Relaxed structures from a DFT study of Nb on Ga's site in ZnInGaO4 (R3m)

They can include metastable forms and reference structures, such as a clean host or a free molecule. Learned potentials proposed many of the starting structures, and made any amorphous part.

A periodic cell (Ga8In9NbO36Zn9, charge +2), relaxed in r2SCAN:
63
Lattice="-4.966 -8.6013 0 4.966 -8.6013 0 -1.6553 -4.7785 8.5883" pbc="T T T"
Zn -1.653 -14.329 0.008
Zn -4.957 -8.611 0.009
Zn 1.647 -8.612 0.007
Zn -0.011 -5.732 0.007
O 1.652 -12.423 0.525
O 1.655 -6.693 0.549
O 0.027 -15.279 0.577
O -1.635 -12.406 0.575
O -3.303 -9.566 0.556
O -0.008 -9.587 0.576
O 3.31 -9.591 0.578
O -1.676 -6.69 0.591
O -0.014 -3.81 0.591
O 0.005 -17.207 2.508
Ga -0.043 -15.324 2.522
O -1.661 -14.339 2.499
O 1.662 -14.317 2.522
Ga -1.704 -12.446 2.528
Nb 1.655 -12.425 2.521
O -3.306 -11.468 2.52
O 0.018 -11.481 2.514
O 3.298 -11.486 2.523
Ga -3.305 -9.562 2.514
Ga -0.007 -9.506 2.527
Ga 3.316 -9.506 2.523
O -1.655 -8.608 2.52
O 1.654 -8.596 2.502
Ga -1.602 -6.73 2.539
Ga 1.655 -6.691 2.517
O 0.009 -5.741 2.503
Ga 0.06 -3.851 2.539
O -1.664 -18.201 4.448
O 0.029 -15.265 4.447
O -3.316 -15.289 4.463
O -4.999 -12.417 4.468
O -1.615 -12.407 4.462
O 1.648 -12.421 4.498
O -3.307 -9.561 4.455
O 0.003 -9.605 4.461
O -1.681 -6.667 4.467
In 0.002 -17.204 5.488
In -1.657 -14.329 5.519
In -3.306 -11.464 5.521
In -1.657 -8.609 5.52
In 1.647 -8.605 5.517
In 1.651 -14.362 5.624
In 3.331 -11.454 5.625
In -0.002 -5.737 5.552
In -0.033 -11.451 5.661
O -1.647 -16.253 6.549
O -3.308 -13.366 6.59
O -0.005 -13.389 6.624
O -4.949 -10.49 6.587
O -1.689 -10.494 6.633
O 1.659 -10.506 6.624
O -3.322 -7.673 6.586
O -0.011 -7.658 6.59
O -1.667 -4.773 6.627
Zn -1.719 -16.213 8.471
Zn -4.95 -10.575 8.504
Zn -3.253 -7.633 8.503
Zn -3.314 -13.382 8.556
Zn -0.003 -7.649 8.555

A periodic cell (Ga24In25NbO100Zn25, charge +2), relaxed in r2SCAN:
175
Lattice="-8.2766 -4.7785 8.5883 0 9.557 8.5883 -8.2766 4.7785 -8.5883" pbc="T T T"
Ga -9.928 3.823 -6.073
Ga -6.622 3.823 -6.073
O -8.275 4.777 -6.074
Ga -8.275 6.686 -6.073
O -9.938 3.818 -4.123
O -6.614 3.819 -4.122
O -8.276 6.697 -4.123
In -9.938 1.908 -3.063
In -6.614 1.908 -3.063
In -11.592 4.773 -3.064
In -8.276 4.778 -3.093
In -4.96 4.774 -3.063
In -9.929 7.652 -3.064
In -6.622 7.652 -3.063
In -13.245 1.908 -3.034
In -3.306 1.909 -3.034
In -8.275 10.516 -3.034
O -11.578 2.871 -1.975
O -8.277 2.87 -2.015
O -4.974 2.871 -1.975
O -9.929 5.732 -2.015
O -6.624 5.732 -2.015
O -8.276 8.591 -1.975
Zn -8.275 2.792 -0.098
Zn -9.997 5.772 -0.1
Zn -6.556 5.77 -0.098
Zn -11.588 2.866 -0.014
Zn -4.963 2.865 -0.014
Zn -8.276 8.603 -0.014
O -8.274 4.778 0.53
O -13.235 1.915 0.555
O -9.909 1.924 0.585
O -6.642 1.923 0.585
O -3.316 1.914 0.555
O -11.564 4.79 0.585
O -4.986 4.791 0.585
O -9.93 7.62 0.586
O -6.621 7.62 0.586
O -8.276 10.504 0.555
Ga -11.597 -0.965 2.524
Ga -8.275 -0.967 2.526
Ga -4.953 -0.965 2.524
O -13.243 -0.002 2.509
O -9.936 -0.02 2.511
O -6.613 -0.02 2.512
O -3.306 -0.002 2.51
Ga -13.258 1.901 2.52
Ga -9.987 1.857 2.537
Ga -6.562 1.856 2.539
Ga -3.292 1.901 2.521
O -14.898 2.865 2.508
O -11.595 2.861 2.51
O -8.274 2.887 2.523
O -4.954 2.86 2.509
O -1.651 2.865 2.51
Ga -14.908 4.772 2.523
Ga -11.659 4.755 2.539
Nb -8.274 4.777 2.517
Ga -4.889 4.755 2.539
Ga -1.641 4.772 2.524
O -13.258 5.736 2.511
O -9.911 5.721 2.523
O -6.637 5.722 2.524
O -3.289 5.737 2.512
Ga -13.249 7.649 2.526
Ga -3.3 7.65 2.526
Ga -9.947 7.719 2.539
Ga -6.602 7.721 2.538
O -11.597 8.614 2.511
O -8.275 8.611 2.511
O -4.951 8.614 2.512
Ga -11.587 10.525 2.523
Ga -8.275 10.531 2.521
Ga -4.963 10.525 2.524
O -9.93 11.47 2.508
O -6.62 11.47 2.509
O -11.585 -0.96 4.474
O -8.276 -0.954 4.472
O -4.967 -0.961 4.474
O -13.234 1.916 4.47
O -9.901 1.928 4.468
O -6.65 1.927 4.469
O -3.319 1.916 4.471
O -14.9 4.782 4.473
O -11.557 4.795 4.47
O -8.276 4.778 4.49
O -4.994 4.795 4.47
O -1.652 4.782 4.474
O -13.239 7.643 4.472
O -9.932 7.61 4.47
O -6.621 7.61 4.469
O -3.312 7.644 4.472
O -11.591 10.512 4.473
O -8.276 10.503 4.47
O -4.961 10.513 4.474
In -8.277 -2.871 5.546
In -9.932 -0.016 5.549
In -6.62 -0.015 5.55
In -11.591 2.865 5.546
In -4.962 2.865 5.548
In -14.9 8.602 5.546
In -11.599 8.609 5.55
In -8.276 8.605 5.546
In -4.953 8.608 5.55
In -1.652 8.603 5.546
In -8.275 2.833 5.645
In -13.255 5.74 5.55
In -9.96 5.75 5.648
In -6.591 5.749 5.645
In -3.297 5.74 5.55
O -9.931 -1.917 6.609
O -6.621 -1.917 6.609
O -8.276 0.927 6.625
O -11.583 0.956 6.602
O -4.968 0.955 6.603
O -13.24 3.825 6.604
O -9.933 3.82 6.62
O -6.618 3.82 6.62
O -3.311 3.824 6.603
O -14.901 6.692 6.609
O -11.612 6.704 6.626
O -8.275 6.692 6.619
O -4.941 6.703 6.626
O -1.65 6.692 6.609
O -13.247 9.558 6.609
O -9.933 9.553 6.603
O -6.62 9.552 6.603
O -3.306 9.559 6.609
Zn -9.93 -1.918 8.574
Zn -6.622 -1.918 8.574
Zn -8.275 0.936 8.599
Zn -11.577 0.955 8.571
Zn -4.973 0.955 8.572
Zn -13.237 3.829 8.572
Zn -9.935 3.818 8.607
Zn -6.615 3.819 8.607
Zn -3.313 3.829 8.572
Zn -14.902 6.694 8.574
Zn -11.602 6.698 8.6
Zn -8.274 6.694 8.607
Zn -4.949 6.698 8.599
Zn -1.65 6.694 8.574
Zn -9.935 9.549 8.572
Zn -6.616 9.548 8.571
Zn -13.248 9.558 8.574
Zn -3.304 9.558 8.574
O -8.276 -2.87 9.14
O -9.94 -0.008 9.144
O -6.61 -0.008 9.143
O -11.598 2.86 9.145
O -8.275 2.857 9.135
O -4.953 2.86 9.145
O -13.253 5.729 9.144
O -9.938 5.737 9.135
O -6.612 5.737 9.135
O -3.298 5.728 9.143
O -14.899 8.602 9.14
O -11.588 8.613 9.144
O -8.276 8.614 9.145
O -4.963 8.612 9.144
O -1.653 8.602 9.14
O -8.274 0.953 11.085
Ga -8.275 2.865 11.113
O -9.928 3.823 11.081
O -6.621 3.822 11.082
Ga -9.931 5.734 11.113
Ga -6.618 5.733 11.113
O -11.586 6.689 11.083
O -8.274 6.686 11.081
O -4.963 6.689 11.085
O -8.276 2.866 13.058
O -9.932 5.734 13.058
O -6.621 5.734 13.058
O -8.276 4.778 15.193
Zn -8.276 4.778 17.159

A periodic cell (Ga8In9NbO36Zn9, charge +2), relaxed in HSE06:
63
Lattice="-4.966 -8.6013 0 4.966 -8.6013 0 -1.6553 -4.7785 8.5883" pbc="T T T"
Zn -1.657 -14.33 0.001
Zn -4.958 -8.609 0.004
Zn 1.647 -8.607 0
Zn -0.011 -5.731 0
O 1.651 -12.424 0.544
O 0.022 -15.28 0.585
O -1.637 -12.409 0.582
O -3.305 -9.563 0.565
O -0.006 -9.584 0.583
O 3.309 -9.586 0.586
O -1.677 -6.688 0.594
O 1.653 -6.692 0.552
O -0.015 -3.81 0.594
O 0.005 -17.207 2.513
Ga -0.047 -15.326 2.529
O -1.663 -14.34 2.505
O 1.659 -14.302 2.524
Ga -1.706 -12.449 2.532
Nb 1.655 -12.426 2.521
O -3.307 -11.471 2.527
O 0.03 -11.488 2.52
O 3.283 -11.491 2.525
Ga -3.305 -9.562 2.519
Ga -0.006 -9.504 2.532
Ga 3.316 -9.502 2.529
O -1.653 -8.606 2.527
O 1.654 -8.595 2.507
Ga -1.603 -6.728 2.54
Ga 1.654 -6.691 2.519
O 0.01 -5.741 2.506
Ga 0.058 -3.852 2.54
O -1.661 -18.197 4.452
O -3.314 -15.291 4.467
O 0.029 -15.27 4.452
O -4.996 -12.418 4.468
O -1.617 -12.41 4.464
O 1.651 -12.424 4.482
O -3.307 -9.562 4.461
O 0.004 -9.601 4.463
O -1.677 -6.67 4.466
In 0.003 -17.206 5.493
In -1.657 -14.33 5.515
In -3.305 -11.468 5.518
In -1.654 -8.608 5.518
In 1.648 -8.605 5.515
In 0.001 -5.737 5.545
In 1.654 -14.361 5.612
In -0.03 -11.453 5.647
In 3.33 -11.458 5.613
O -1.648 -16.253 6.547
O -3.308 -13.369 6.585
O -0.001 -13.388 6.607
O -4.952 -10.497 6.581
O -1.684 -10.497 6.617
O 1.66 -10.51 6.607
O -3.318 -7.668 6.581
O -0.009 -7.655 6.585
O -1.665 -4.774 6.611
Zn -1.72 -16.212 8.476
Zn -4.956 -10.578 8.506
Zn -3.253 -7.626 8.506
Zn -3.315 -13.382 8.559
Zn -0.003 -7.646 8.559

A periodic cell (Ga8In9NbO36Zn9, charge +1, net moment 1 μB), relaxed in HSE06:
63
Lattice="-4.966 -8.6013 0 4.966 -8.6013 0 -1.6553 -4.7785 8.5883" pbc="T T T"
Zn -1.65 -14.331 0.002
Zn -4.957 -8.61 0.002
Zn 1.652 -8.612 0.001
O 1.657 -12.429 0.452
O 0.012 -15.29 0.572
O -1.644 -12.413 0.578
O -3.299 -9.567 0.565
O -0.006 -9.577 0.578
O 3.313 -9.572 0.572
O -1.66 -6.697 0.567
O 1.658 -6.694 0.555
O 0.001 -3.819 0.567
O 0.009 -17.21 2.513
Ga -0.013 -15.319 2.525
O -1.653 -14.341 2.509
O 1.667 -14.348 2.511
Ga -1.728 -12.446 2.53
Nb 1.577 -12.383 2.511
O -3.325 -11.469 2.528
O 3.325 -11.475 2.512
O -0.051 -11.441 2.527
Ga -3.308 -9.561 2.521
Ga -0.018 -9.486 2.53
Ga 3.326 -9.535 2.525
O -1.663 -8.592 2.527
O 1.66 -8.603 2.509
Ga -1.63 -6.703 2.528
Ga 1.658 -6.693 2.517
O 0.008 -5.741 2.497
Ga 0.022 -3.841 2.529
O -1.655 -18.179 4.46
O -3.311 -15.293 4.461
O 0.016 -15.285 4.46
O -4.972 -12.433 4.472
O -1.628 -12.418 4.467
O -3.302 -9.564 4.467
O 0.006 -9.586 4.467
O -1.652 -6.684 4.471
O 1.666 -12.432 4.553
In 0.005 -17.208 5.522
In -1.653 -14.336 5.524
In -3.306 -11.474 5.53
In -1.649 -8.605 5.531
In 1.655 -8.607 5.523
In 0.003 -5.737 5.548
In 1.663 -14.346 5.589
In -0.004 -11.467 5.639
In 3.323 -11.472 5.589
O -1.656 -16.248 6.555
O -3.302 -13.38 6.589
O -0.014 -13.398 6.617
O -4.957 -10.514 6.576
O -1.667 -10.508 6.606
O 1.663 -10.494 6.619
O -3.306 -7.655 6.576
O 0.004 -7.654 6.589
O -1.643 -4.787 6.622
Zn -1.694 -16.227 8.491
Zn -4.959 -10.551 8.528
Zn -3.277 -7.637 8.528
Zn -3.313 -13.382 8.558
Zn -1.66 -10.513 8.583
Zn -0.002 -7.648 8.558

A periodic cell (Ga8In9NbO36Zn9, charge +2), relaxed in DD-RSH-CAM:
63
Lattice="-4.966 -8.6013 0 4.966 -8.6013 0 -1.6553 -4.7785 8.5883" pbc="T T T"
Zn -1.657 -14.331 0.004
Zn -4.958 -8.609 0.006
Zn 1.649 -8.606 0.003
Zn -0.009 -5.731 0.005
O 0.022 -15.281 0.596
O -1.638 -12.409 0.592
O 1.653 -12.425 0.559
O -3.306 -9.563 0.577
O -0.006 -9.583 0.592
O 3.31 -9.585 0.596
O -1.676 -6.688 0.603
O 1.653 -6.692 0.564
O -0.014 -3.81 0.604
O 0.004 -17.207 2.513
Ga -0.049 -15.327 2.532
O -1.663 -14.341 2.506
O 1.658 -14.296 2.522
Ga -1.708 -12.45 2.534
Nb 1.654 -12.425 2.524
O -3.307 -11.471 2.527
O 0.034 -11.491 2.519
O 3.277 -11.493 2.523
Ga -3.306 -9.562 2.524
Ga -0.005 -9.502 2.534
Ga 3.315 -9.5 2.532
O -1.653 -8.606 2.526
O 1.654 -8.594 2.507
Ga -1.602 -6.728 2.542
Ga 1.654 -6.691 2.524
O 0.01 -5.742 2.507
Ga 0.058 -3.853 2.542
O -1.66 -18.194 4.451
O -3.313 -15.292 4.466
O 0.027 -15.273 4.451
O -4.994 -12.418 4.465
O -1.621 -12.411 4.462
O 1.652 -12.424 4.475
O -3.307 -9.561 4.462
O 0.004 -9.597 4.461
O -1.677 -6.672 4.464
In 0.003 -17.206 5.491
In -1.657 -14.33 5.51
In -3.305 -11.468 5.515
In -1.654 -8.609 5.514
In 1.648 -8.605 5.51
In 0.001 -5.737 5.538
In 1.654 -14.363 5.605
In -0.032 -11.452 5.637
In 3.332 -11.456 5.606
O -1.649 -16.252 6.54
O -3.309 -13.37 6.574
O 0.002 -13.386 6.594
O -4.953 -10.499 6.574
O -1.682 -10.498 6.606
O 1.66 -10.513 6.595
O -3.316 -7.665 6.573
O -0.009 -7.654 6.574
O -1.667 -4.773 6.599
Zn -1.719 -16.213 8.481
Zn -4.957 -10.579 8.51
Zn -3.252 -7.624 8.51
Zn -3.316 -13.382 8.563
Zn -0.003 -7.644 8.563

A periodic cell (Ga8In9NbO36Zn9, charge +1, net moment 1 μB), relaxed in DD-RSH-CAM:
63
Lattice="-4.966 -8.6013 0 4.966 -8.6013 0 -1.6553 -4.7785 8.5883" pbc="T T T"
Zn -1.651 -14.332 0.005
Zn -4.957 -8.61 0.006
Zn 1.652 -8.611 0.004
O 1.658 -12.429 0.468
O 0.012 -15.29 0.582
O -1.644 -12.414 0.587
O -3.3 -9.566 0.578
O -0.005 -9.576 0.587
O 3.313 -9.572 0.582
O -1.66 -6.697 0.578
O 1.657 -6.694 0.567
O 0.001 -3.819 0.578
O 0.008 -17.21 2.512
Ga -0.014 -15.32 2.529
O -1.653 -14.339 2.507
O 1.666 -14.347 2.51
Ga -1.724 -12.444 2.533
Nb 1.583 -12.386 2.523
O -3.323 -11.471 2.527
O 3.324 -11.475 2.51
O -0.039 -11.448 2.524
Ga -3.307 -9.561 2.528
Ga -0.018 -9.491 2.533
Ga 3.326 -9.534 2.529
O -1.661 -8.592 2.527
O 1.658 -8.603 2.508
Ga -1.63 -6.704 2.533
Ga 1.657 -6.693 2.522
O 0.008 -5.741 2.496
Ga 0.023 -3.84 2.533
O -1.656 -18.176 4.46
O -3.312 -15.293 4.461
O 0.013 -15.285 4.46
O -4.971 -12.433 4.471
O -1.632 -12.421 4.467
O -3.303 -9.564 4.47
O 0.006 -9.582 4.466
O -1.652 -6.685 4.471
O 1.666 -12.432 4.557
In 0.004 -17.207 5.515
In -1.655 -14.336 5.517
In -3.307 -11.474 5.523
In -1.65 -8.605 5.524
In 1.655 -8.605 5.517
In 0.002 -5.737 5.538
In 1.663 -14.348 5.578
In -0.007 -11.466 5.625
In 3.324 -11.471 5.578
O -1.657 -16.247 6.546
O -3.305 -13.38 6.58
O -0.013 -13.395 6.606
O -4.959 -10.515 6.567
O -1.665 -10.509 6.595
O 1.662 -10.496 6.607
O -3.306 -7.652 6.567
O 0.003 -7.652 6.579
O -1.645 -4.786 6.611
Zn -1.694 -16.227 8.494
Zn -4.958 -10.551 8.53
Zn -3.277 -7.637 8.531
Zn -3.313 -13.383 8.563
Zn -1.66 -10.513 8.586
Zn -0.001 -7.646 8.563
